Crystal record: MnFePd2Ni4 (Pm)

The starting structure is that of Ni3Fe (Pm-3m), with 1/2 of the Fe replaced by Mn and 1/3 of the Ni replaced by Pd in one ordered arrangement.

Structure relaxed by PBEsol in our DFT code. Also run on that structure: r2SCAN (VASP) and LDA (VASP). Relaxed separately: the machine-learned potential MACE-MPA-0.

Computing times, on virtual CPUs of a shared Intel Xeon (Granite Rapids) server
Method | k-points | One run
PBEsol (our DFT code) | 5×8×4 | 2.6 min on 16 CPUs
LDA (VASP) | 5×8×4 | not given
r2SCAN (VASP) | 5×8×4 | not given
MACE-MPA-0 | n/a | under 1 s on 1 CPU
One run is the wall time to compute the 16-atom cell from scratch, at fixed geometry with those k-points, plus any analysis of its bands, orbitals and charges, which differs between methods.

The formation energy's elemental references include antiferromagnetic fcc Mn. The density of states is a broadened average over interpolated bands, and can be 20% or more from the value at the Fermi level itself. The spins were started parallel, and another order may lie lower.

The crystal is monoclinic (Pm). Its primitive cell in POSCAR format:
MnFePd2Ni4
1.0
7.2535 0 0.0044
0 3.6251 0
-3.6224 0 7.2609
Mn Fe Ni Pd
2 2 8 4
Direct
0.0068 0 0.0063
0.256 0 0.5006
0.4925 0 0.9913
0.739 0 0.4966
0.1357 0.5 0.2589
0.3853 0 0.2595
0.626 0.5 0.2641
0.1301 0 0.7403
0.0065 0.5 0.5042
0.3698 0.5 0.7408
0.6105 0 0.7394
0.4961 0.5 0.4972
0.2603 0.5 0.0039
0.8766 0 0.261
0.7384 0.5 0.9959
0.8705 0.5 0.7398

At 0 K, MACE-MPA-0 finds no imaginary vibration in a supercell of 32 atoms.

Property | Method and value
Formation energy (eV/atom) | PBEsol gives −0.070, MACE-MPA-0 gives −0.098
Bulk modulus (GPa) | MACE-MPA-0 gives 177
Density of states within 0.4 eV of E_F (states/eV per atom) | PBEsol gives 0.82, r2SCAN gives 0.52, LDA gives 0.99